Relaxed structures: Fe4CoNi11

One point defect at a time was put into Fe4CoNi11: Fe vacancy (next to 1 Co and 11 Ni); Ni-on-Fe antisite (next to 1 Co and 11 Ni); Ni vacancy (site 2 of 5). The perfect cell has 48 atoms. Its lattice was held, and the atoms relaxed.

Fe4CoNi11 (C2/m), spin-polarized, relaxed in PBEsol:
{"group": "C2/m", "cell": {"a": 8.576, "b": 4.919, "c": 8.564, "beta": 110.0}, "sites": [["Co", "2a", 0, 0, 0], ["Fe", "2b", 0, 0.5, 0], ["Fe", "2c", 0, 0, 0.5], ["Fe", "4i", 0.2482, 0, 0.2484], ["Ni", "2d", 0, 0.5, 0.5], ["Ni", "4e", 0.25, 0.25, 0], ["Ni", "4f", 0.25, 0.25, 0.5], ["Ni", "4i", 0.2495, 0.5, 0.2505], ["Ni", "8j", 0.0006, 0.2502, 0.7501]]}

Fe4CoNi11 (C2/m), spin-polarized, relaxed in r2SCAN:
{"group": "C2/m", "cell": {"a": 8.63, "b": 4.953, "c": 8.636, "beta": 109.89}, "sites": [["Co", "2a", 0, 0, 0], ["Fe", "2b", 0, 0.5, 0], ["Fe", "2c", 0, 0, 0.5], ["Fe", "4i", 0.2479, 0, 0.2483], ["Ni", "2d", 0, 0.5, 0.5], ["Ni", "4e", 0.25, 0.25, 0], ["Ni", "4f", 0.25, 0.25, 0.5], ["Ni", "4i", 0.2492, 0.5, 0.2504], ["Ni", "8j", 0.0008, 0.2513, 0.7496]]}

A neutral Fe vacancy (next to 1 Co and 11 Ni) in Fe4CoNi11 (C2/m), 48-atom cell, spin-polarized, relaxed in PBEsol:
47
Lattice="4.2879 -7.3792 -0.0189 -4.2879 -7.3792 0.0189 2.8942 0 -8.0606" pbc="T T T"
Co 2.893 -9.838 -8.059
Co 2.893 -4.921 -8.059
Fe 4.304 -9.819 -6.068
Fe 0.009 -7.379 -6.06
Ni 4.31 -7.379 -6.053
Fe 4.304 -4.939 -6.068
Ni 2.168 -13.526 -6.047
Ni 2.167 -11.07 -6.047
Ni 0.022 -9.845 -6.032
Ni 2.163 -8.605 -6.045
Ni 2.163 -6.153 -6.045
Ni 0.022 -4.913 -6.032
Ni 2.167 -3.688 -6.047
Ni 2.168 -1.233 -6.047
Ni 1.447 -12.299 -4.031
Ni 3.591 -11.064 -4.039
Fe 1.452 -9.83 -4.02
Ni -0.694 -8.609 -4.023
Ni 3.587 -8.598 -4.026
Ni 1.46 -7.379 -4.011
Fe 5.725 -7.379 -4.039
Ni 3.587 -6.16 -4.026
Ni -0.694 -6.149 -4.023
Fe 1.452 -4.929 -4.02
Ni 3.591 -3.694 -4.039
Ni 1.447 -2.46 -4.031
Ni 0.714 -13.537 -2.012
Ni 0.726 -11.071 -2.013
Fe -1.41 -9.845 -1.995
Ni 2.872 -9.811 -2.026
Ni 0.736 -8.599 -2.013
Ni -1.417 -7.379 -2.012
Ni 0.736 -6.159 -2.013
Fe -1.41 -4.913 -1.995
Ni 2.872 -4.947 -2.026
Ni 0.726 -3.687 -2.013
Ni 0.714 -1.221 -2.012
Fe -0.003 -12.306 -0.006
Ni 2.145 -11.064 -0.011
Ni -2.142 -8.612 0.008
Ni 2.152 -8.596 -0.024
Fe 0.011 -7.379 -0.008
Co 4.281 -7.379 -0.035
Ni 2.152 -6.162 -0.024
Ni -2.142 -6.146 0.008
Ni 2.145 -3.694 -0.011
Fe -0.003 -2.453 -0.006

A neutral Fe vacancy (next to 1 Co and 11 Ni) in Fe4CoNi11 (C2/m), 48-atom cell, spin-polarized, relaxed in r2SCAN:
47
Lattice="4.3149 -7.429 -0.0163 -4.3149 -7.429 0.0163 2.9074 0 -8.1322" pbc="T T T"
Co 2.906 -9.902 -8.131
Co 2.906 -4.956 -8.131
Ni 2.17 -13.614 -6.096
Ni 2.172 -11.149 -6.095
Ni 0.015 -9.91 -6.089
Fe 4.324 -9.888 -6.119
Ni 2.169 -8.659 -6.094
Fe 0.001 -7.429 -6.115
Ni 4.331 -7.429 -6.11
Ni 2.169 -6.199 -6.094
Fe 4.324 -4.97 -6.119
Ni 0.015 -4.948 -6.089
Ni 2.172 -3.709 -6.095
Ni 2.17 -1.244 -6.096
Ni 1.453 -12.381 -4.067
Ni 3.612 -11.14 -4.074
Fe 1.459 -9.896 -4.056
Ni -0.704 -8.668 -4.06
Ni 3.604 -8.655 -4.057
Fe 5.757 -7.429 -4.073
Ni -0.704 -6.19 -4.06
Ni 3.604 -6.203 -4.057
Fe 1.459 -4.962 -4.056
Ni 3.612 -3.719 -4.074
Ni 1.453 -2.477 -4.067
Ni 1.465 -7.429 -4.048
Ni 0.721 -13.626 -2.034
Ni 0.736 -11.15 -2.036
Fe -1.415 -9.912 -2.014
Ni 2.893 -9.874 -2.038
Ni 0.752 -8.652 -2.037
Ni -1.424 -7.429 -2.027
Ni 0.752 -6.206 -2.037
Ni 2.893 -4.985 -2.038
Fe -1.415 -4.946 -2.014
Ni 0.736 -3.708 -2.036
Ni 0.721 -1.232 -2.034
Fe -0.003 -12.386 -0.007
Ni 2.158 -11.14 -0.009
Ni -2.155 -8.668 0.004
Ni 2.166 -8.653 -0.026
Fe 0.011 -7.429 -0.009
Co 4.305 -7.429 -0.034
Ni -2.155 -6.19 0.004
Ni 2.166 -6.205 -0.026
Ni 2.158 -3.718 -0.009
Fe -0.003 -2.472 -0.007

A neutral Ni-on-Fe antisite (next to 1 Co and 11 Ni) in Fe4CoNi11 (C2/m), 48-atom cell, spin-polarized, relaxed in PBEsol:
48
Lattice="4.2879 -7.3792 -0.0189 -4.2879 -7.3792 0.0189 2.8942 0 -8.0606" pbc="T T T"
Co 2.891 -9.837 -8.058
Co 2.891 -4.922 -8.058
Ni 0.748 -8.609 -8.047
Ni 0.748 -6.149 -8.047
Fe 4.305 -9.831 -6.068
Ni 4.31 -7.379 -6.052
Fe 4.305 -4.927 -6.068
Ni 2.171 -13.527 -6.048
Ni 2.167 -11.071 -6.046
Ni 0.022 -9.843 -6.031
Ni 2.165 -8.607 -6.047
Fe 0.017 -7.379 -6.046
Ni 2.165 -6.151 -6.047
Ni 0.022 -4.915 -6.031
Ni 2.167 -3.688 -6.046
Ni 2.171 -1.231 -6.048
Ni 1.449 -12.299 -4.033
Fe 1.448 -9.839 -4.028
Ni -0.696 -8.609 -4.022
Ni 3.591 -8.61 -4.041
Ni 1.447 -7.379 -4.032
Ni -0.696 -6.149 -4.022
Ni 3.591 -6.148 -4.041
Fe 1.448 -4.919 -4.028
Ni -0.696 -3.69 -4.022
Ni 3.592 -3.69 -4.04
Ni 1.449 -2.46 -4.033
Fe 1.446 0 -4.029
Ni 0.73 -13.526 -2.013
Ni 0.727 -11.071 -2.013
Fe -1.409 -9.84 -1.994
Ni 2.873 -9.845 -2.028
Ni 0.728 -8.608 -2.012
Ni -1.416 -7.379 -2.009
Ni 2.879 -7.379 -2.018
Ni 0.728 -6.15 -2.012
Fe -1.409 -4.918 -1.994
Ni 2.873 -4.913 -2.028
Ni 0.727 -3.688 -2.013
Ni 0.73 -1.232 -2.013
Fe -0.001 -12.296 0
Ni 2.142 -8.608 -0.01
Fe -0.002 -7.379 -0.001
Co 4.281 -7.379 -0.029
Ni 2.142 -6.15 -0.01
Ni -2.144 -3.69 0.01
Ni 2.144 -3.689 -0.009
Fe -0.001 -2.462 0

A neutral Ni-on-Fe antisite (next to 1 Co and 11 Ni) in Fe4CoNi11 (C2/m), 48-atom cell, spin-polarized, relaxed in r2SCAN:
48
Lattice="4.3149 -7.429 -0.0163 -4.3149 -7.429 0.0163 2.9074 0 -8.1322" pbc="T T T"
Co 2.906 -9.901 -8.13
Ni 0.747 -8.668 -8.122
Fe 2.903 -7.429 -8.13
Ni 0.747 -6.191 -8.122
Co 2.906 -4.957 -8.13
Ni 2.176 -13.614 -6.098
Ni 2.173 -11.15 -6.095
Ni 0.015 -9.91 -6.087
Fe 4.326 -9.898 -6.121
Ni 2.17 -8.661 -6.095
Fe 0.009 -7.429 -6.103
Ni 4.33 -7.429 -6.107
Ni 2.17 -6.198 -6.095
Fe 4.326 -4.96 -6.121
Ni 0.015 -4.948 -6.087
Ni 2.173 -3.708 -6.095
Ni 2.176 -1.244 -6.098
Ni 1.455 -12.383 -4.068
Ni 3.611 -11.142 -4.075
Fe 1.453 -9.907 -4.064
Ni -0.705 -8.667 -4.059
Ni 3.609 -8.664 -4.071
Ni 1.456 -7.429 -4.063
Ni -0.705 -6.191 -4.059
Ni 3.609 -6.194 -4.071
Fe 1.453 -4.951 -4.064
Ni 3.611 -3.716 -4.075
Ni 1.455 -2.475 -4.068
Fe 1.453 0 -4.067
Ni 0.734 -13.615 -2.035
Ni 0.736 -11.15 -2.036
Fe -1.415 -9.908 -2.013
Ni 2.894 -9.907 -2.043
Ni 0.742 -8.659 -2.031
Ni -1.422 -7.429 -2.028
Ni 2.901 -7.429 -2.031
Ni 0.742 -6.199 -2.031
Fe -1.415 -4.95 -2.013
Ni 2.894 -4.951 -2.043
Ni 0.736 -3.708 -2.036
Ni 0.734 -1.243 -2.035
Fe 0 -12.378 0
Ni 2.156 -8.663 -0.015
Co 4.307 -7.429 -0.029
Ni 2.156 -6.195 -0.015
Ni -2.158 -3.715 0.009
Ni 2.157 -3.714 -0.008
Fe 0 -2.48 0

A neutral Ni vacancy (site 2 of 5) in Fe4CoNi11 (C2/m), 48-atom cell, spin-polarized, relaxed in PBEsol:
{"group": "C2/m", "cell": {"a": 8.576, "b": 14.758, "c": 8.564, "beta": 110.0}, "sites": [["Co", "2a", 0, 0, 0], ["Co", "4g", 0, 0.3336, 0], ["Fe", "2b", 0, 0.5, 0], ["Fe", "2c", 0, 0, 0.5], ["Fe", "4g", 0, 0.1669, 0], ["Fe", "4h", 0, 0.3379, 0.5], ["Fe", "4i", 0.2463, 0.5, 0.7455], ["Fe", "8j", 0.2486, 0.3333, 0.2483], ["Ni", "4e", 0.25, 0.25, 0], ["Ni", "4f", 0.25, 0.25, 0.5], ["Ni", "4h", 0, 0.1679, 0.5], ["Ni", "4i", 0.2492, 0.5, 0.2511], ["Ni", "8j", 0.0001, 0.0833, 0.2501], ["Ni", "8j", 0.0002, 0.4174, 0.2512], ["Ni", "8j", 0.0002, 0.2504, 0.7497], ["Ni", "8j", 0.2494, 0.417, 0.4994], ["Ni", "8j", 0.2496, 0.334, 0.7485], ["Ni", "8j", 0.25, 0.0831, 0.0007]]}

A neutral Ni vacancy (site 2 of 5) in Fe4CoNi11 (C2/m), 48-atom cell, spin-polarized, relaxed in r2SCAN:
{"group": "C2/m", "cell": {"a": 8.63, "b": 14.858, "c": 8.636, "beta": 109.89}, "sites": [["Co", "2a", 0, 0, 0], ["Co", "4g", 0, 0.3335, 0], ["Fe", "2b", 0, 0.5, 0], ["Fe", "2c", 0, 0, 0.5], ["Fe", "4g", 0, 0.1669, 0], ["Fe", "4h", 0, 0.3385, 0.5], ["Fe", "4i", 0.2461, 0.5, 0.7453], ["Fe", "8j", 0.2484, 0.3331, 0.2479], ["Ni", "4e", 0.25, 0.25, 0], ["Ni", "4f", 0.25, 0.25, 0.5], ["Ni", "4h", 0, 0.1679, 0.5], ["Ni", "4i", 0.2488, 0.5, 0.2504], ["Ni", "8j", 0, 0.0837, 0.7492], ["Ni", "8j", 0.0002, 0.25, 0.7489], ["Ni", "8j", 0.0003, 0.4174, 0.251], ["Ni", "8j", 0.2494, 0.3344, 0.748], ["Ni", "8j", 0.2494, 0.0833, 0.501], ["Ni", "8j", 0.25, 0.4169, 0.9993]]}
